Relaxed structures: Hf2S2SeTe

One point defect at a time was put into Hf2S2SeTe: Te interstitial; Li interstitial. The perfect cell has 24 atoms. Its lattice was held, and the atoms relaxed.

A neutral Te interstitial in Hf2S2SeTe (P3m1), 24-atom cell, relaxed in r2SCAN+D3(BJ):
25
Lattice="7.4745 0 0 -3.7372 6.4731 0 0 0 12.4428" pbc="T T T"
Hf -0.078 2.333 0.287
Hf 3.66 2.329 0.315
Hf 1.786 5.573 0.286
Hf -1.935 5.575 0.418
S 5.534 1.245 1.588
S 1.785 1.288 1.634
S -0.042 4.467 1.635
S 3.634 4.483 1.616
Se -1.729 3.135 4.424
Se 2.317 3.167 4.393
Se -3.574 6.394 4.377
Se 4.012 0.011 4.458
Hf 0.396 2.18 5.661
Hf -1.672 5.346 5.911
Hf 2.122 5.247 5.957
Hf 4.109 1.96 6.293
S 0.167 4.146 7.189
S 2 1.02 7.283
S 3.978 4.357 7.376
S 4.928 0.002 7.915
Te 6.332 1.897 8.082
Te 1.779 3.406 10.822
Te -0.04 0.138 10.896
Te 3.611 0.178 10.911
Te -1.972 3.485 10.931

A neutral Te interstitial in Hf2S2SeTe (P3m1), 24-atom cell, relaxed in rVV10:
25
Lattice="7.5497 0 0 -3.7749 6.5383 0 0 0 12.4211" pbc="T T T"
Hf 3.701 2.346 0.316
Hf -0.076 2.351 0.285
Hf 1.805 5.626 0.283
Hf -1.948 5.628 0.45
S 5.594 1.254 1.601
S 3.666 4.522 1.628
S 1.805 1.305 1.654
S -0.034 4.504 1.656
Se 2.343 3.213 4.348
Se -3.602 6.457 4.34
Se 4.051 0.016 4.425
Se -1.75 3.181 4.387
Hf 0.404 2.212 5.628
Hf -1.69 5.405 5.921
Hf 2.149 5.309 5.956
Hf 4.145 1.979 6.288
S 0.172 4.178 7.196
S 2.013 1.045 7.296
S 4.017 4.406 7.397
S 1.18 6.531 7.929
Te 6.396 1.903 8.085
Te -0.029 0.126 10.848
Te 1.798 3.437 10.758
Te 3.633 0.173 10.866
Te -1.994 3.53 10.886

A neutral Li interstitial in Hf2S2SeTe (P3m1), 24-atom cell, relaxed in r2SCAN+D3(BJ):
{"group": "P3m1", "cell": {"a": 7.474, "c": 12.443}, "sites": [["Hf", "1a", 0, 0, 0.0246], ["Hf", "1a", 0, 0, 0.4845], ["Hf", "3d", 0.0033, 0.5016, 0.0249], ["Hf", "3d", 0.5009, 0.0018, 0.499], ["Li", "1a", 0, 0, 0.7322], ["S", "1c", "2/3", "1/3", 0.1285], ["S", "1c", "2/3", "1/3", 0.6108], ["S", "3d", 0.1628, 0.3256, 0.6079], ["S", "3d", 0.1663, 0.3326, 0.1313], ["Se", "1b", "1/3", "2/3", 0.3737], ["Se", "3d", 0.3397, 0.1698, 0.3681], ["Te", "1b", "1/3", "2/3", 0.8715], ["Te", "3d", 0.3378, 0.1689, 0.8732]]}

A neutral Li interstitial in Hf2S2SeTe (P3m1), 24-atom cell, relaxed in rVV10:
{"group": "P3m1", "cell": {"a": 7.55, "c": 12.421}, "sites": [["Hf", "1a", 0, 0, 0.0257], ["Hf", "1a", 0, 0, 0.4828], ["Hf", "3d", 0.0035, 0.5017, 0.0264], ["Hf", "3d", 0.5007, 0.0015, 0.4996], ["Li", "1a", 0, 0, 0.7304], ["S", "1c", "2/3", "1/3", 0.131], ["S", "1c", "2/3", "1/3", 0.6128], ["S", "3d", 0.1628, 0.3256, 0.6095], ["S", "3d", 0.1663, 0.3325, 0.1339], ["Se", "1b", "1/3", "2/3", 0.3711], ["Se", "3d", 0.3403, 0.1702, 0.3652], ["Te", "1b", "1/3", "2/3", 0.8689], ["Te", "3d", 0.3386, 0.1693, 0.871]]}
